Relaxed structures: VNi2

Biaxial strain was applied to VNi2 in the (010) plane. Positive strain is tensile. The atoms and the rest of the lattice relaxed, so that the only stress is the imposed one.

VNi2 (Immm), -1.6% biaxial strain in the (010) plane, relaxed in r2SCAN:
{"group": "Immm", "cell": {"a": 2.463, "b": 3.608, "c": 7.416}, "sites": [["Ni", "4i", 0, 0, 0.3309], ["V", "2a", 0, 0, 0]]}

VNi2 (Immm), -1.6% biaxial strain in the (010) plane, relaxed in PBEsol:
{"group": "Immm", "cell": {"a": 2.455, "b": 3.594, "c": 7.387}, "sites": [["Ni", "4i", 0, 0, 0.3313], ["V", "2a", 0, 0, 0]]}

VNi2 (Immm), -1.6% biaxial strain in the (010) plane, relaxed in HSE06:
{"group": "Immm", "cell": {"a": 2.446, "b": 3.608, "c": 7.4}, "sites": [["Ni", "4i", 0, 0, 0.3312], ["V", "2a", 0, 0, 0]]}

VNi2 (Immm), -1.6% biaxial strain in the (010) plane, relaxed in HSE12s:
{"group": "Immm", "cell": {"a": 2.427, "b": 3.62, "c": 7.359}, "sites": [["Ni", "4i", 0, 0, 0.3306], ["V", "2a", 0, 0, 0]]}

VNi2 (Immm), -0.8% biaxial strain in the (010) plane, relaxed in r2SCAN:
{"group": "Immm", "cell": {"a": 2.483, "b": 3.569, "c": 7.477}, "sites": [["Ni", "4i", 0, 0, 0.3314], ["V", "2a", 0, 0, 0]]}

VNi2 (Immm), -0.8% biaxial strain in the (010) plane, relaxed in PBEsol:
{"group": "Immm", "cell": {"a": 2.475, "b": 3.557, "c": 7.447}, "sites": [["Ni", "4i", 0, 0, 0.3317], ["V", "2a", 0, 0, 0]]}

VNi2 (Immm), -0.8% biaxial strain in the (010) plane, relaxed in HSE06:
{"group": "Immm", "cell": {"a": 2.466, "b": 3.57, "c": 7.46}, "sites": [["Ni", "4i", 0, 0, 0.3317], ["V", "2a", 0, 0, 0]]}

VNi2 (Immm), -0.8% biaxial strain in the (010) plane, relaxed in HSE12s:
{"group": "Immm", "cell": {"a": 2.446, "b": 3.583, "c": 7.418}, "sites": [["Ni", "4i", 0, 0, 0.3311], ["V", "2a", 0, 0, 0]]}

VNi2 (Immm), +0.8% biaxial strain in the (010) plane, relaxed in r2SCAN:
{"group": "Immm", "cell": {"a": 2.523, "b": 3.492, "c": 7.597}, "sites": [["Ni", "4i", 0, 0, 0.3324], ["V", "2a", 0, 0, 0]]}

VNi2 (Immm), +0.8% biaxial strain in the (010) plane, relaxed in PBEsol:
{"group": "Immm", "cell": {"a": 2.515, "b": 3.483, "c": 7.567}, "sites": [["Ni", "4i", 0, 0, 0.3326], ["V", "2a", 0, 0, 0]]}

VNi2 (Immm), +0.8% biaxial strain in the (010) plane, relaxed in HSE06:
{"group": "Immm", "cell": {"a": 2.506, "b": 3.495, "c": 7.58}, "sites": [["Ni", "4i", 0, 0, 0.3328], ["V", "2a", 0, 0, 0]]}

VNi2 (Immm), +0.8% biaxial strain in the (010) plane, relaxed in HSE12s:
{"group": "Immm", "cell": {"a": 2.486, "b": 3.504, "c": 7.538}, "sites": [["Ni", "4i", 0, 0, 0.3322], ["V", "2a", 0, 0, 0]]}

VNi2 (Immm), +1.6% biaxial strain in the (010) plane, relaxed in r2SCAN:
{"group": "Immm", "cell": {"a": 2.543, "b": 3.454, "c": 7.657}, "sites": [["Ni", "4i", 0, 0, 0.3329], ["V", "2a", 0, 0, 0]]}

VNi2 (Immm), +1.6% biaxial strain in the (010) plane, relaxed in PBEsol:
{"group": "Immm", "cell": {"a": 2.535, "b": 3.445, "c": 7.627}, "sites": [["Ni", "4i", 0, 0, 0.3331], ["V", "2a", 0, 0, 0]]}

VNi2 (Immm), +1.6% biaxial strain in the (010) plane, relaxed in HSE06:
{"group": "Immm", "cell": {"a": 2.526, "b": 3.456, "c": 7.641}, "sites": [["Ni", "4i", 0, 0, 0.3333], ["V", "2a", 0, 0, 0]]}

VNi2 (Immm), +1.6% biaxial strain in the (010) plane, relaxed in HSE12s:
{"group": "Immm", "cell": {"a": 2.505, "b": 3.465, "c": 7.598}, "sites": [["Ni", "4i", 0, 0, 0.3327], ["V", "2a", 0, 0, 0]]}

VNi2 (Immm), +1.6% biaxial strain in the (010) plane, other dimensions held, relaxed in r2SCAN:
{"group": "Immm", "cell": {"a": 2.543, "b": 3.531, "c": 7.657}, "sites": [["Ni", "4i", 0, 0, 0.3324], ["V", "2a", 0, 0, 0]]}

VNi2 (Immm), +1.6% biaxial strain in the (010) plane, other dimensions held, relaxed in PBEsol:
{"group": "Immm", "cell": {"a": 2.535, "b": 3.52, "c": 7.627}, "sites": [["Ni", "4i", 0, 0, 0.3327], ["V", "2a", 0, 0, 0]]}

VNi2 (Immm), +1.6% biaxial strain in the (010) plane, other dimensions held, relaxed in HSE06:
{"group": "Immm", "cell": {"a": 2.526, "b": 3.532, "c": 7.641}, "sites": [["Ni", "4i", 0, 0, 0.3328], ["V", "2a", 0, 0, 0]]}

VNi2 (Immm), +1.6% biaxial strain in the (010) plane, other dimensions held, relaxed in HSE12s:
{"group": "Immm", "cell": {"a": 2.505, "b": 3.543, "c": 7.598}, "sites": [["Ni", "4i", 0, 0, 0.3322], ["V", "2a", 0, 0, 0]]}
